Relaxed structures: Zn6S5Se

In Zn6S5Se, one Zn atom in 18 (site 2 of 6) was replaced by B, Al or Cd. All runs used one cell of 36 atoms, in which the atoms and the lattice relaxed.

B substituting for Zn (site 2 of 6) in Zn6S5Se (P3m1), 1 in 18, spin-polarized, relaxed in PBE (Quantum ESPRESSO):
{"group": "P31m", "cell": {"a": 6.7, "c": 18.783}, "sites": [["B", "1a", 0, 0, 0.3308], ["S", "1a", 0, 0, 0.4366], ["S", "1a", 0, 0, 0.7969], ["S", "2b", "1/3", "2/3", 0.4517], ["S", "2b", "1/3", "2/3", 0.7947], ["S", "3c", 0, 0.3405, 0.1299], ["S", "3c", 0, 0.6675, 0.9624], ["S", "3c", 0, 0.7192, 0.2975], ["Se", "3c", 0, 0.3295, 0.62], ["Zn", "1a", 0, 0, 0.6732], ["Zn", "2b", "1/3", "2/3", 0.3264], ["Zn", "2b", "1/3", "2/3", 0.6696], ["Zn", "3c", 0, 0.3316, 0.4883], ["Zn", "3c", 0, 0.3349, 0.0037], ["Zn", "3c", 0, 0.6654, 0.8368], ["Zn", "3c", 0, 0.6771, 0.1706]]}

Al substituting for Zn (site 2 of 6) in Zn6S5Se (P3m1), 1 in 18, relaxed in PBE (Quantum ESPRESSO):
{"group": "P31m", "cell": {"a": 6.752, "c": 19.11}, "sites": [["Al", "1a", 0, 0, 0.3299], ["S", "1a", 0, 0, 0.4505], ["S", "1a", 0, 0, 0.7971], ["S", "2b", "1/3", "2/3", 0.4544], ["S", "2b", "1/3", "2/3", 0.7966], ["S", "3c", 0, 0.3352, 0.1251], ["S", "3c", 0, 0.6669, 0.9607], ["S", "3c", 0, 0.6758, 0.2899], ["Se", "3c", 0, 0.3322, 0.6246], ["Zn", "1a", 0, 0, 0.6746], ["Zn", "2b", "1/3", "2/3", 0.3318], ["Zn", "2b", "1/3", "2/3", 0.6736], ["Zn", "3c", 0, 0.3338, 0], ["Zn", "3c", 0, 0.3372, 0.4954], ["Zn", "3c", 0, 0.6663, 0.8365], ["Zn", "3c", 0, 0.6691, 0.1628]]}

Cd substituting for Zn (site 2 of 6) in Zn6S5Se (P3m1), 1 in 18, relaxed in PBE (Quantum ESPRESSO):
{"group": "P31m", "cell": {"a": 6.749, "c": 19.127}, "sites": [["Cd", "1a", 0, 0, 0.3298], ["S", "1a", 0, 0, 0.4623], ["S", "1a", 0, 0, 0.7964], ["S", "2b", "1/3", "2/3", 0.4541], ["S", "2b", "1/3", "2/3", 0.7975], ["S", "3c", 0, 0.3307, 0.1235], ["S", "3c", 0, 0.6463, 0.2861], ["S", "3c", 0, 0.6663, 0.96], ["Se", "3c", 0, 0.3351, 0.6261], ["Zn", "1a", 0, 0, 0.6732], ["Zn", "2b", "1/3", "2/3", 0.3302], ["Zn", "2b", "1/3", "2/3", 0.675], ["Zn", "3c", 0, 0.3325, 0], ["Zn", "3c", 0, 0.337, 0.4963], ["Zn", "3c", 0, 0.6631, 0.163], ["Zn", "3c", 0, 0.6673, 0.8367]]}
